Computed properties of ScSbTe3 (Cmc21)

ScSbTe3 was built from ScInTe3 (Cmc21) by replacing In by Sb.

Structure relaxed by r2SCAN+D3(BJ) in the program VASP. Also run on that structure: G0W0@HSE06 (VASP).

Computing times, on virtual CPUs of a shared AMD EPYC server
Method | k-points | One run
r2SCAN+D3(BJ) (VASP) | 7×4×7 | 4.1 min on 4 CPUs
r2SCAN+rVV10 (VASP) | 7×4×7 | 8.6 min on 2 CPUs
TASK (VASP) | 7×4×7 | 5.5 min on 2 CPUs
r2SCANh (VASP) | 4×2×4 | 7.6 min on 16 CPUs
HSE06+D3(BJ) (VASP) | 4×2×4 | 9.5 min on 16 CPUs
G0W0@HSE06 (VASP) | 3×2×3 | 66 min on 16 CPUs
evGW0@r2SCAN (VASP) | 3×2×3 | 42 min on 16 CPUs
One run is the wall time to compute the 10-atom cell from scratch, at fixed geometry with those k-points, plus any analysis of its bands, orbitals and charges, which differs between methods.

A machine-learned potential finds that this structure, once disturbed, distorts and gains at least 6 meV per atom. The G0W0@HSE06 gap is rough, as its basis and k-mesh aren't fully converged. Spin-orbit coupling is left out of the properties listed below, though the crystal holds Sb and Te.

The crystal is orthorhombic (Cmc21). Its primitive cell in JSON:
{"lattice_angstrom": [[-4.1682, 0.0, 0.0], [0.0, -7.3294, 0.0], [-2.0841, 0.0, 10.5863]], "species": ["Sc", "Sc", "Sb", "Sb", "Te", "Te", "Te", "Te", "Te", "Te"], "fractional": [[0.167, 0.5294, 0.6661], [0.833, 0.0294, 0.3339], [0.3532, 0.5319, 0.2936], [0.6468, 0.0319, 0.7064], [0.0762, 0.2183, 0.8476], [0.9238, 0.7183, 0.1524], [0.2516, 0.8568, 0.4969], [0.7484, 0.3568, 0.5031], [0.4134, 0.1772, 0.1732], [0.5866, 0.6772, 0.8268]]}

Band gap (eV): r2SCAN+D3(BJ) gives 0.79, G0W0@HSE06 gives 1.30
Formation energy (eV/atom): r2SCAN+D3(BJ) gives −0.760
Volume per atom (Å³): r2SCAN+D3(BJ) gives 32.34
Harmonic-mean electron mass (m_e): r2SCAN+D3(BJ) gives 0.301

In r2SCAN+D3(BJ) the gap is indirect; the valence edge is mainly Te p; the conduction edge is mainly Sc d and Sb p. The self-consistent evGW0@r2SCAN in the program VASP gives a band gap of 1.36 eV.